Relaxed structures: HfCoNiSi2

Films of HfCoNiSi2 with (010) faces were cut to different thicknesses. Each has the bulk's composition, and bare surfaces. Indices refer to the conventional cell of the ordered crystal (C2/m). On the tetragonal axes of the simpler crystal in which Co and Ni aren't told apart, (010) is of the type {100}. The in-plane lattice was held at the bulk's, and all atoms relaxed.

HfCoNiSi2 (C2/m), relaxed in r2SCAN (VASP):
{"group": "C2/m", "cell": {"a": 10.322, "b": 3.702, "c": 7.387, "beta": 111.05}, "sites": [["Co", "4i", 0.2493, 0, 0.8738], ["Hf", "2a", 0, 0, 0], ["Hf", "2c", 0, 0, 0.5], ["Ni", "4i", 0.2499, 0, 0.3755], ["Si", "4i", 0.1174, 0.5, 0.3069], ["Si", "4i", 0.1214, 0.5, 0.8125]]}

HfCoNiSi2 (C2/m), relaxed in PBEsol (VASP):
{"group": "C2/m", "cell": {"a": 10.298, "b": 3.694, "c": 7.375, "beta": 111.05}, "sites": [["Co", "4i", 0.2493, 0, 0.8737], ["Hf", "2a", 0, 0, 0], ["Hf", "2c", 0, 0, 0.5], ["Ni", "4i", 0.25, 0.5, 0.6243], ["Si", "4i", 0.1175, 0.5, 0.3068], ["Si", "4i", 0.1213, 0.5, 0.8125]]}

The (010) surface of HfCoNiSi2 (C2/m), 3.7 Å film, relaxed in r2SCAN (VASP):
20
Lattice="10.3119 0.0111 0 -2.6434 6.8977 0 0 0 14.8489" pbc="T T F"
Si 8.422 1.273 6.171
Si 0.628 2.228 6.211
Si 7.041 4.68 6.211
Si -0.754 5.635 6.171
Co 2.259 0.833 6.611
Ni 6.648 2.524 6.566
Ni 1.021 4.385 6.566
Co 5.409 6.075 6.611
Hf 5.156 0.006 7.217
Hf 3.834 3.454 7.21
Hf 0 0 7.638
Hf -1.322 3.449 7.632
Co 1.575 2.621 8.238
Co 6.093 4.288 8.238
Ni 7.499 0.942 8.283
Ni 0.17 5.967 8.283
Si 3.206 1.226 8.638
Si 4.462 5.683 8.638
Si 5.724 2.192 8.678
Si 1.945 4.717 8.678

The (010) surface of HfCoNiSi2 (C2/m), 3.7 Å film, relaxed in PBEsol (VASP):
20
Lattice="10.2898 0.008 0 -2.6397 6.8861 0 0 0 14.8489" pbc="T T F"
Si 8.417 1.272 6.167
Si 0.614 2.219 6.206
Si 7.037 4.676 6.206
Si -0.766 5.622 6.167
Co 2.259 0.832 6.619
Ni 6.631 2.515 6.573
Ni 1.019 4.379 6.573
Co 5.391 6.062 6.619
Hf 5.145 0.004 7.208
Hf 3.825 3.447 7.2
Hf 0 0 7.648
Hf -1.32 3.443 7.64
Co 1.566 2.615 8.229
Co 6.084 4.279 8.229
Ni 7.484 0.94 8.276
Ni 0.166 5.954 8.276
Si 3.212 1.228 8.643
Si 4.439 5.666 8.643
Si 5.698 2.183 8.681
Si 1.952 4.711 8.681

The (010) surface of HfCoNiSi2 (C2/m), 5.5 Å film, relaxed in r2SCAN (VASP):
30
Lattice="10.3119 0.0111 0 -2.6434 6.8977 0 0 0 16.6977" pbc="T T F"
Si 8.563 1.28 6.288
Si 0.492 2.129 6.32
Si 7.177 4.779 6.32
Si -0.894 5.629 6.288
Co 2.259 0.848 6.546
Co 5.409 6.061 6.546
Ni 6.812 2.607 6.582
Ni 0.856 4.301 6.582
Hf 5.156 0.006 6.76
Hf 3.834 3.454 6.771
Hf 0 0 8.349
Ni 7.545 0.914 8.349
Si 3.365 1.301 8.349
Si 5.609 2.167 8.349
Co 1.468 2.53 8.349
Hf -1.322 3.449 8.349
Co 6.201 4.379 8.349
Si 2.059 4.742 8.349
Si 4.304 5.607 8.349
Ni 0.123 5.995 8.349
Hf 5.156 0.006 9.938
Hf 3.834 3.454 9.927
Ni 6.812 2.607 10.116
Ni 0.856 4.301 10.116
Co 2.259 0.848 10.152
Co 5.409 6.061 10.152
Si 8.563 1.28 10.41
Si 0.492 2.129 10.378
Si 7.177 4.779 10.378
Si -0.894 5.629 10.41

The (010) surface of HfCoNiSi2 (C2/m), 5.5 Å film, relaxed in PBEsol (VASP):
30
Lattice="10.2898 0.008 0 -2.6397 6.8861 0 0 0 16.6977" pbc="T T F"
Si 8.532 1.266 6.287
Si 0.485 2.119 6.328
Si 7.165 4.776 6.328
Si -0.882 5.628 6.287
Co 2.267 0.858 6.542
Co 5.383 6.036 6.542
Ni 6.793 2.605 6.579
Ni 0.857 4.289 6.579
Hf 5.145 0.004 6.756
Hf 3.825 3.447 6.765
Hf 0 0 8.349
Ni 7.531 0.909 8.349
Si 3.363 1.3 8.349
Si 5.599 2.16 8.349
Co 1.466 2.528 8.349
Hf -1.32 3.443 8.349
Co 6.184 4.366 8.349
Si 2.051 4.734 8.349
Si 4.287 5.594 8.349
Ni 0.12 5.986 8.349
Hf 5.145 0.004 9.941
Hf 3.825 3.447 9.932
Ni 6.793 2.605 10.119
Ni 0.857 4.289 10.119
Co 2.267 0.858 10.155
Co 5.383 6.036 10.155
Si 8.532 1.266 10.41
Si 0.485 2.119 10.369
Si 7.165 4.776 10.369
Si -0.882 5.628 10.41

The (010) surface of HfCoNiSi2 (C2/m), 7.4 Å film, relaxed in r2SCAN (VASP):
40
Lattice="10.3119 0.0111 0 -2.6434 6.8977 0 0 0 18.5466" pbc="T T F"
Si 8.579 1.277 6.306
Si 0.554 2.131 6.306
Si 7.115 4.778 6.306
Si -0.91 5.632 6.306
Co 2.322 0.842 6.558
Ni 6.808 2.594 6.584
Ni 0.861 4.315 6.584
Co 5.347 6.067 6.558
Hf 5.156 0.006 6.756
Hf 3.834 3.454 6.789
Hf -1.322 3.449 8.198
Hf 0 0 8.256
Ni 7.457 0.884 8.333
Co 1.591 2.577 8.304
Co 6.077 4.331 8.304
Ni 0.212 6.025 8.333
Si 3.412 1.298 8.422
Si 5.574 2.135 8.376
Si 2.095 4.773 8.376
Si 4.256 5.611 8.422
Si 0.422 2.156 10.125
Si 7.246 4.752 10.125
Co 2.243 0.877 10.243
Si 8.573 1.33 10.171
Ni 6.69 2.582 10.213
Ni 0.979 4.327 10.213
Si -0.904 5.579 10.171
Co 5.425 6.032 10.243
Hf 5.156 0.006 10.349
Hf 3.834 3.454 10.29
Hf 0 0 11.757
Hf -1.322 3.449 11.791
Ni 7.339 0.871 11.963
Co 1.513 2.613 11.989
Co 6.156 4.296 11.989
Ni 0.33 6.037 11.963
Si 3.281 1.323 12.241
Si 5.568 2.189 12.241
Si 2.101 4.72 12.241
Si 4.388 5.585 12.241

The (010) surface of HfCoNiSi2 (C2/m), 7.4 Å film, relaxed in PBEsol (VASP):
40
Lattice="10.2898 0.008 0 -2.6397 6.8861 0 0 0 18.5466" pbc="T T F"
Si 8.549 1.268 6.302
Si 0.542 2.126 6.313
Si 7.108 4.768 6.313
Si -0.899 5.626 6.302
Co 2.318 0.848 6.564
Ni 6.78 2.585 6.581
Ni 0.87 4.309 6.581
Co 5.333 6.046 6.564
Hf 5.145 0.004 6.757
Hf 3.825 3.447 6.796
Hf -1.32 3.443 8.194
Hf 0 0 8.251
Ni 7.44 0.883 8.325
Co 1.588 2.576 8.299
Co 6.063 4.318 8.299
Ni 0.21 6.012 8.325
Si 3.404 1.294 8.432
Si 5.56 2.129 8.385
Si 2.09 4.765 8.385
Si 4.246 5.6 8.432
Si 0.421 2.153 10.114
Si 7.229 4.741 10.114
Co 2.238 0.871 10.248
Si 8.555 1.326 10.161
Ni 6.675 2.573 10.221
Ni 0.975 4.322 10.221
Si -0.905 5.568 10.161
Co 5.413 6.023 10.248
Hf 3.825 3.447 10.296
Hf 5.145 0.004 10.352
Hf 0 0 11.75
Hf -1.32 3.443 11.789
Ni 7.335 0.87 11.965
Co 1.507 2.599 11.982
Co 6.143 4.295 11.982
Ni 0.315 6.025 11.965
Si 3.283 1.321 12.233
Si 5.566 2.187 12.244
Si 2.084 4.707 12.244
Si 4.367 5.573 12.233
